Crystal record: FeIrPt6 (I4/mmm)

The starting structure is a calculated one from the Alexandria database (agm005810520).

We optimised the atoms and lattice with plane-wave PBEsol in VASP, keeping the symmetry. We then ran r2SCAN+SOC (VASP) on the result. For comparison we relaxed it with the machine-learned potential PET-OMat-S.

Computing times, on virtual CPUs of a shared Intel Xeon server
Method | k-points | One run
PBEsol (VASP) | 9×9×9 | not given
r2SCAN+SOC (VASP) | 9×9×9 | not given
rMS-RPBEl (VASP) | 9×9×9 | not given
r2SCAN (VASP) | 9×9×9 | not given
PET-OMat-S | n/a | under 1 s on 1 CPU
PBEsol+DMFT (w2dynamics) | 10×10×10 | 8.9 min on 8 CPUs
One run is the wall time to compute the 8-atom cell from scratch, at fixed geometry with those k-points, plus any analysis of its bands, orbitals and charges, which differs between methods. DMFT's k-points and times are for primitive cells, which can have fewer atoms, and one run covers its bands and all the iterations of its loop.

The anisotropy is the energy with the spins across an axis, as a mean over such directions, less that with them along it. Here that axis is the crystal's main axis of symmetry. It is the spin-orbit part alone, with no dipolar or shape energy, for a perfectly ordered crystal at 0 K, from the magnetic force theorem on a finer k-mesh than the one listed (in the first method, 17×17×17). In tests on 17 metals, PBEsol gave the measured sign for 16, but came within a factor of two for only 10. Bulk FeIrPt6 was computed with parallel spins. At its relaxed geometry under PBEsol, one antiparallel start ends within 15 meV per magnetic atom, so the true order is left open.

Tetragonal, I4/mmm (No. 139), with a = 3.861 Å, c = 15.598 Å
Fe 2a (0, 0, 0)
Ir 2b (0, 0, 1/2)
Pt 4e (0, 0, 0.2527), 8g (0, 1/2, 0.1190)

Formation energy (eV/atom): PBEsol gives −0.087, PET-OMat-S gives −0.100
Spin moment per atom (μB): PBEsol gives 0.55, r2SCAN+SOC gives 0.59
Volume per atom (Å³): PBEsol gives 14.53, PET-OMat-S gives 15.08
Magnetocrystalline anisotropy (positive for an easy axis), in meV/atom: PBEsol gives −0.383
Magnetocrystalline anisotropy per volume (positive for an easy axis), in MJ/m³: PBEsol gives −4.23

It has no band gap in PBEsol, and the states at the Fermi level are mainly Pt d. Dynamical mean-field theory (PBEsol+DMFT in w2dynamics; U = 6.6 eV and J = 0.82 eV on Fe d) describes the paramagnet at 600 K. Such results depend on U and J. The paramagnet is a bad metal, in which d electrons of Fe scatter too strongly to form quasiparticles, so it has no mass enhancement. It has unscreened d moments of up to 2.8 μB.

At 0 K, PBEsol finds no imaginary vibration at the zone centre.